Relaxed structures: Ba2SrTi3O9

Biaxial strain was applied to Ba2SrTi3O9 in the (010) plane. Positive strain is tensile. Indices refer to the conventional cell of the ordered crystal (Cmm2). On the cubic axes of the simpler crystal in which Sr and Ba aren't told apart, (010) is of the type {110}. The atoms and the rest of the lattice relaxed, so that the only stress is the imposed one.

Ba2SrTi3O9 (Cmm2), relaxed in PBEsol (Quantum ESPRESSO):
{"group": "Cmm2", "cell": {"a": 5.577, "b": 16.708, "c": 3.998}, "sites": [["Ba", "4e", 0, 0.1669, 0.5794], ["O", "2a", 0, 0, 0.5571], ["O", "4c", 0.25, 0.25, 0.0662], ["O", "4e", 0, 0.337, 0.5577], ["O", "8f", 0.2467, 0.4183, 0.0613], ["Sr", "2b", 0, 0.5, 0.5915], ["Ti", "2a", 0, 0, 0.0937], ["Ti", "4e", 0, 0.3352, 0.0931]]}

Ba2SrTi3O9 (Cmm2), -1.2% biaxial strain in the (010) plane, relaxed in PBEsol (Quantum ESPRESSO):
{"group": "Cmm2", "cell": {"a": 5.51, "b": 16.826, "c": 3.95}, "sites": [["Ba", "4e", 0, 0.1667, 0.5767], ["O", "2a", 0, 0, 0.5625], ["O", "4c", 0.25, 0.25, 0.0675], ["O", "4e", 0, 0.3366, 0.5627], ["O", "8f", 0.2463, 0.4185, 0.0645], ["Sr", "2b", 0, 0.5, 0.584], ["Ti", "2a", 0, 0, 0.0879], ["Ti", "4e", 0, 0.335, 0.0868]]}

Ba2SrTi3O9 (Cmm2), -2.4% biaxial strain in the (010) plane, relaxed in PBEsol (Quantum ESPRESSO):
{"group": "Cmm2", "cell": {"a": 5.444, "b": 16.951, "c": 3.902}, "sites": [["Ba", "4e", 0, 0.1665, 0.5728], ["O", "2a", 0, 0, 0.5704], ["O", "4c", 0.25, 0.25, 0.0711], ["O", "4e", 0, 0.3362, 0.5705], ["O", "8f", 0.2459, 0.4185, 0.0706], ["Sr", "2b", 0, 0.5, 0.574], ["Ti", "2a", 0, 0, 0.0753], ["Ti", "4e", 0, 0.3348, 0.0746]]}

Ba2SrTi3O9 (Cmm2), -3.6% biaxial strain in the (010) plane, relaxed in PBEsol (Quantum ESPRESSO):
{"group": "Cmmm", "cell": {"a": 5.377, "b": 17.086, "c": 3.854}, "sites": [["Ba", "4j", 0, 0.1663, 0.5], ["O", "2d", 0, 0, 0.5], ["O", "4e", 0.25, 0.25, 0], ["O", "4j", 0, 0.3358, 0.5], ["O", "8p", 0.2455, 0.4186, 0], ["Sr", "2c", 0, 0.5, 0.5], ["Ti", "2a", 0, 0, 0], ["Ti", "4i", 0, 0.3347, 0]]}

Ba2SrTi3O9 (Cmm2), -3.6% biaxial strain in the (010) plane, other dimensions held, relaxed in PBEsol (Quantum ESPRESSO):
{"group": "Cmmm", "cell": {"a": 5.377, "b": 16.708, "c": 3.854}, "sites": [["Ba", "4j", 0, 0.1664, 0.5], ["O", "2d", 0, 0, 0.5], ["O", "4e", 0.25, 0.25, 0], ["O", "4j", 0, 0.3363, 0.5], ["O", "8p", 0.2455, 0.4187, 0], ["Sr", "2c", 0, 0.5, 0.5], ["Ti", "2a", 0, 0, 0], ["Ti", "4i", 0, 0.3348, 0]]}
